Relaxed structures: IrGe4

In IrGe4, one Ge atom in 24 (site 1 of 3) was replaced by Cr, Mo or Pd. All runs used one cell of 30 atoms, in which the atoms and the lattice relaxed.

Cr substituting for Ge (site 1 of 3) in IrGe4 (P3121), 1 in 24, spin-polarized, relaxed in r2SCAN:
30
Lattice="6.2008 0 0 -3.1004 5.4131 -0.0159 0 -0.0465 15.6014" pbc="T T T"
Ir 2.111 3.697 -0.006
Ge 2.287 1.196 0.385
Ge 5.964 0.392 1.32
Ge -1.914 3.338 1.289
Ge 0.964 3.995 2.252
Ir 1.971 -0.002 2.58
Ge 4.01 1.431 2.962
Ge 2.878 5.034 3.944
Ge 1.205 2.055 3.96
Ge -0.786 4.178 4.744
Ir 5.161 1.711 5.163
Ge 2.975 2.878 5.631
Cr 0.599 -0.019 6.501
Ge 3.791 -0.019 6.501
Ge -0.126 2.496 7.354
Ir 2.06 3.664 7.823
Ge 2.314 1.196 8.242
Ge 5.978 0.34 9.041
Ge -1.895 3.319 9.026
Ge 0.91 3.943 10.023
Ir -1.13 5.377 10.406
Ge 4.065 1.379 10.734
Ge 1.187 2.037 11.697
Ge 2.864 4.983 11.666
Ge -0.813 4.179 12.6
Ir 5.211 1.677 12.991
Ge 2.965 2.756 13.391
Ge 0.438 -0.043 14.301
Ge 3.801 -0.043 14.301
Ge -0.136 2.571 15.196

Cr substituting for Ge (site 1 of 3) in IrGe4 (P3121), 1 in 24, spin-polarized, relaxed in PBEsol:
30
Lattice="6.179 0 0 -3.0895 5.3739 -0.0185 0 -0.0538 15.5328" pbc="T T T"
Ir 2.109 3.685 -0.005
Ge 2.305 1.198 0.401
Ge -0.258 0.446 1.31
Ge -1.917 3.337 1.288
Ge 0.936 3.959 2.228
Ir 1.952 0.006 2.58
Ge 3.984 1.438 2.967
Ge 1.195 2.037 3.949
Ge 2.855 4.959 3.928
Ge -0.792 4.182 4.759
Ir 5.16 1.687 5.147
Ge 2.981 2.846 5.614
Cr 0.57 -0.022 6.472
Ge 3.82 -0.022 6.472
Ge -0.109 2.483 7.311
Ir 2.071 3.642 7.779
Ge 2.297 1.147 8.166
Ge 5.944 0.37 8.998
Ge -1.894 3.292 8.977
Ge 0.895 3.891 9.958
Ir -1.138 5.323 10.345
Ge 4.025 1.371 10.698
Ge 1.172 1.993 11.637
Ge 2.831 4.883 11.615
Ge -0.785 4.131 12.525
Ir 5.199 1.644 12.93
Ge 2.951 2.711 13.338
Ge 0.492 -0.049 14.238
Ge 3.81 -0.049 14.238
Ge -0.139 2.564 15.12

Mo substituting for Ge (site 1 of 3) in IrGe4 (P3121), 1 in 24, relaxed in r2SCAN:
30
Lattice="6.2728 0 0 -3.1364 5.3945 -0.039 0 -0.1138 15.4978" pbc="T T T"
Ir 2.136 3.694 -0.014
Ge 2.325 1.194 0.374
Ge -0.224 0.432 1.293
Ge -1.941 3.355 1.263
Ge 0.95 4.005 2.221
Ir 1.998 0.019 2.587
Ge 4.062 1.454 2.933
Ge 1.201 2.078 3.897
Ge 2.925 4.998 3.866
Ge -0.835 4.27 4.828
Ir 5.241 1.714 5.121
Ge 3.028 2.846 5.535
Mo 0.473 -0.047 6.457
Ge 3.93 -0.047 6.457
Ge -0.108 2.454 7.341
Ir 2.105 3.586 7.755
Ge 2.301 1.03 8.047
Ge -0.212 0.302 9.01
Ge 4.337 3.221 8.978
Ge 0.926 3.846 9.943
Ir -1.138 5.281 10.289
Ge 4.087 1.295 10.655
Ge 1.195 1.945 11.612
Ge 2.912 4.868 11.583
Ge -0.811 4.105 12.502
Ir 5.272 1.606 12.89
Ge 3.003 2.675 13.28
Ge 0.451 -0.104 14.206
Ge 3.864 -0.104 14.206
Ge -0.133 2.511 15.094

Mo substituting for Ge (site 1 of 3) in IrGe4 (P3121), 1 in 24, relaxed in PBEsol:
30
Lattice="6.2496 0 0 -3.1248 5.3568 -0.0371 0 -0.1079 15.4519" pbc="T T T"
Ir 2.133 3.677 -0.012
Ge 2.338 1.19 0.387
Ge -0.246 0.473 1.294
Ge -1.945 3.345 1.259
Ge 0.929 3.958 2.201
Ir 1.982 0.016 2.581
Ge 4.03 1.452 2.938
Ge 1.188 2.045 3.898
Ge 2.895 4.916 3.857
Ge -0.815 4.231 4.799
Ir 5.225 1.684 5.109
Ge 3.017 2.806 5.539
Mo 0.51 -0.045 6.438
Ge 3.926 -0.045 6.438
Ge -0.108 2.461 7.301
Ir 2.1 3.583 7.73
Ge 2.31 1.036 8.04
Ge 4.313 3.222 8.941
Ge -0.229 0.35 8.983
Ge 0.905 3.815 9.901
Ir -1.142 5.251 10.258
Ge 4.054 1.309 10.639
Ge 2.879 4.794 11.546
Ge 1.18 1.922 11.581
Ge -0.787 4.077 12.453
Ir 5.257 1.589 12.851
Ge 2.989 2.641 13.254
Ge 0.498 -0.099 14.164
Ge 3.871 -0.099 14.164
Ge -0.136 2.518 15.037

Pd substituting for Ge (site 1 of 3) in IrGe4 (P3121), 1 in 24, relaxed in r2SCAN:
30
Lattice="6.2205 0 0 -3.1102 5.3968 -0.007 0 -0.0203 15.6017" pbc="T T T"
Ir 2.114 3.679 -0.005
Ge 2.292 1.184 0.381
Ge 5.97 0.374 1.337
Ge 4.296 3.323 1.3
Ge 0.936 3.982 2.236
Ir 1.968 0.006 2.576
Ge 4.011 1.414 2.973
Ge 1.195 2.066 3.972
Ge 2.902 5.048 3.997
Ge -0.783 4.206 4.776
Ir 5.155 1.737 5.158
Ge 2.971 2.879 5.65
Pd 0.8 -0.008 6.501
Ge 3.824 -0.008 6.501
Ge -0.139 2.501 7.344
Ir 2.045 3.643 7.836
Ge 2.327 1.174 8.218
Ge 6.012 0.331 8.998
Ge -1.915 3.314 9.022
Ge 0.9 3.966 10.022
Ir -1.142 5.374 10.419
Ge 4.046 1.398 10.758
Ge 1.186 2.057 11.695
Ge 2.86 5.006 11.658
Ge -0.819 4.196 12.614
Ir 5.225 1.701 13
Ge 2.973 2.779 13.389
Ge 0.428 -0.019 14.302
Ge 3.813 -0.019 14.302
Ge -0.137 2.581 15.207

Pd substituting for Ge (site 1 of 3) in IrGe4 (P3121), 1 in 24, relaxed in PBEsol:
30
Lattice="6.1884 0 0 -3.0942 5.3663 -0.0061 0 -0.0178 15.559" pbc="T T T"
Ir 2.111 3.67 -0.003
Ge 2.302 1.185 0.395
Ge 5.915 0.419 1.331
Ge 4.265 3.321 1.301
Ge 0.918 3.94 2.225
Ir 1.944 0.008 2.571
Ge 3.973 1.418 2.979
Ge 1.184 2.026 3.98
Ge 2.862 4.97 3.984
Ge -0.761 4.182 4.758
Ir 5.135 1.71 5.146
Ge 2.962 2.846 5.652
Pd 0.801 -0.007 6.483
Ge 3.827 -0.007 6.483
Ge -0.132 2.506 7.308
Ir 2.04 3.641 7.814
Ge 2.333 1.17 8.201
Ge 5.956 0.382 8.976
Ge -1.91 3.325 8.98
Ge 0.879 3.933 9.981
Ir -1.151 5.344 10.389
Ge 4.012 1.411 10.735
Ge 2.821 4.932 11.629
Ge 1.171 2.031 11.659
Ge -0.793 4.166 12.565
Ir 5.205 1.682 12.963
Ge 2.955 2.744 13.366
Ge 0.48 -0.016 14.262
Ge 3.814 -0.016 14.262
Ge -0.139 2.589 15.152
